Relaxed structures: SnO2

The crystal structure of SnO2 was changed from rutile to fluorite, Pnnm or anatase. The composition was held, and the atoms and the lattice relaxed within each structure's symmetry.

SnO2 (P42/mnm), started as rutile, relaxed in BLYP (VASP):
{"group": "P4_2/mnm", "cell": {"a": 4.886, "c": 3.27}, "sites": [["O", "4f", 0.1933, 0.8067, 0.5], ["Sn", "2a", 0, 0, 0]]}

SnO2 (Fm-3m), unstable to distortion according to a learned potential, relaxed in BLYP (VASP):
{"group": "Fm-3m", "cell": {"a": 5.199}, "sites": [["O", "8c", 0.25, 0.25, 0.25], ["Sn", "4a", 0, 0, 0]]}

SnO2 (I41/amd), relaxed in BLYP (VASP):
{"group": "I4_1/amd", "origin": 2, "cell": {"a": 4.093, "c": 10.5}, "sites": [["O", "8e", 0, 0.25, 0.0769], ["Sn", "4a", 0, 0.25, 0.875]]}
